Computed properties of Sn7S5Se2 (C2/m)

Sn7S5Se2 was modelled from Pb7S5Se2 (C2/m; itself made from PbS by substitution) by replacing Pb by Sn.

r2SCAN: meta-GGA DFT (our DFT code), gave the structure
PBEsol: plane-wave DFT (our DFT code), relaxed for itself
MACE-MPA-0: machine-learned potential, relaxed for itself
r2SCAN+rVV10: meta-GGA DFT (our DFT code), relaxed for itself

Computing times, on virtual CPUs of a shared AMD EPYC server
Method | k-points | One run
r2SCAN (our DFT code) | 8×8×4 | 2.4 min on 2 CPUs
r2SCAN (VASP) | 8×8×4 | not given
PBEsol (our DFT code) | 8×8×4 | 88 s on 2 CPUs
SCAN+rVV10 (VASP) | 8×8×4 | not given
r2SCAN+rVV10 (our DFT code) | 8×8×4 | 74 s on 2 CPUs
MACE-MPA-0 | n/a | under 1 s on 1 CPU
One run is the wall time to compute the 14-atom cell from scratch, at fixed geometry with those k-points, plus any analysis of its bands, orbitals and charges, which differs between methods.

A machine-learned potential finds that this structure, once disturbed, distorts and gains at least 8 meV per atom. The formation energy's elemental references include the S8 molecule.

Monoclinic, C2/m (No. 12), with a = 18.096 Å, b = 4.155 Å, c = 10.156 Å, β = 112.0°
S 2b (0, 1/2, 0), 4i (0.2180, 0, 0.1497), 4i (0.3588, 0, 0.5738)
Se 4i (0.0730, 0, 0.7199)
Sn 4i (0.3546, 0, 0.0617), 4i (0.0733, 0, 0.2126), 4i (0.2164, 0, 0.6400), 2d (0, 1/2, 1/2)

Property | Method and value
Formation energy (eV/atom) | r2SCAN gives −0.405, PBEsol gives −0.458, MACE-MPA-0 gives −0.410, r2SCAN+rVV10 gives −0.469
Volume per atom (Å³) | r2SCAN gives 25.29, PBEsol gives 24.41, MACE-MPA-0 gives 25.90, r2SCAN+rVV10 gives 24.89
Bulk modulus (GPa) | MACE-MPA-0 gives 54

It has no band gap in r2SCAN.

At 0 K, MACE-MPA-0 finds it unstable, with imaginary vibration at the zone centre (down to 42i cm⁻¹).